Relaxed structures: GaP

Biaxial strain was applied to GaP in the (001) plane. Positive strain is tensile. The atoms and the rest of the lattice relaxed, so that the only stress is the imposed one.

GaP (F-43m), relaxed in PBE+rVV10L (VASP):
{"group": "F-43m", "cell": {"a": 5.481}, "sites": [["Ga", "4a", 0, 0, 0], ["P", "4d", 0.25, 0.25, 0.75]]}

GaP (F-43m), -1.5% biaxial strain in the (001) plane, relaxed in PBE+rVV10L (VASP):
{"group": "I-4m2", "cell": {"a": 3.818, "c": 5.553}, "sites": [["Ga", "2a", 0, 0, 0], ["P", "2d", 0, 0.5, 0.75]]}

GaP (F-43m), -1.5% biaxial strain in the (001) plane, relaxed in rSCAN (GPAW):
{"group": "I-4m2", "cell": {"a": 3.815, "c": 5.552}, "sites": [["Ga", "2a", 0, 0, 0], ["P", "2d", 0, 0.5, 0.75]]}

GaP (F-43m), -0.75% biaxial strain in the (001) plane, relaxed in PBE+rVV10L (VASP):
{"group": "I-4m2", "cell": {"a": 3.847, "c": 5.517}, "sites": [["Ga", "2a", 0, 0, 0], ["P", "2d", 0, 0.5, 0.75]]}

GaP (F-43m), -0.75% biaxial strain in the (001) plane, relaxed in rSCAN (GPAW):
{"group": "I-4m2", "cell": {"a": 3.844, "c": 5.515}, "sites": [["Ga", "2a", 0, 0, 0], ["P", "2d", 0, 0.5, 0.75]]}

GaP (F-43m), +0.75% biaxial strain in the (001) plane, relaxed in PBEsol (Quantum ESPRESSO):
{"group": "I-4m2", "cell": {"a": 3.875, "c": 5.403}, "sites": [["Ga", "2a", 0, 0, 0], ["P", "2d", 0, 0.5, 0.75]]}

GaP (F-43m), +0.75% biaxial strain in the (001) plane, relaxed in PBE+rVV10L (VASP):
{"group": "I-4m2", "cell": {"a": 3.905, "c": 5.445}, "sites": [["Ga", "2a", 0, 0, 0], ["P", "2c", 0, 0.5, 0.25]]}

GaP (F-43m), +0.75% biaxial strain in the (001) plane, relaxed in rSCAN (GPAW):
{"group": "I-4m2", "cell": {"a": 3.902, "c": 5.44}, "sites": [["Ga", "2a", 0, 0, 0], ["P", "2d", 0, 0.5, 0.75]]}

GaP (F-43m), +1.5% biaxial strain in the (001) plane, relaxed in PBEsol (Quantum ESPRESSO):
{"group": "I-4m2", "cell": {"a": 3.904, "c": 5.366}, "sites": [["Ga", "2a", 0, 0, 0], ["P", "2c", 0, 0.5, 0.25]]}

GaP (F-43m), +1.5% biaxial strain in the (001) plane, relaxed in PBE+rVV10L (VASP):
{"group": "I-4m2", "cell": {"a": 3.934, "c": 5.409}, "sites": [["Ga", "2a", 0, 0, 0], ["P", "2c", 0, 0.5, 0.25]]}

GaP (F-43m), +1.5% biaxial strain in the (001) plane, relaxed in rSCAN (GPAW):
{"group": "I-4m2", "cell": {"a": 3.931, "c": 5.403}, "sites": [["Ga", "2a", 0, 0, 0], ["P", "2d", 0, 0.5, 0.75]]}

GaP (F-43m), +1.5% biaxial strain in the (001) plane, other dimensions held, relaxed in PBEsol (Quantum ESPRESSO):
{"group": "I-4m2", "cell": {"a": 3.904, "c": 5.439}, "sites": [["Ga", "2a", 0, 0, 0], ["P", "2c", 0, 0.5, 0.25]]}

GaP (F-43m), +1.5% biaxial strain in the (001) plane, other dimensions held, relaxed in PBE+rVV10L (VASP):
{"group": "I-4m2", "cell": {"a": 3.934, "c": 5.482}, "sites": [["Ga", "2a", 0, 0, 0], ["P", "2c", 0, 0.5, 0.25]]}

GaP (F-43m), +1.5% biaxial strain in the (001) plane, other dimensions held, relaxed in rSCAN (GPAW):
{"group": "I-4m2", "cell": {"a": 3.931, "c": 5.478}, "sites": [["Ga", "2a", 0, 0, 0], ["P", "2d", 0, 0.5, 0.75]]}
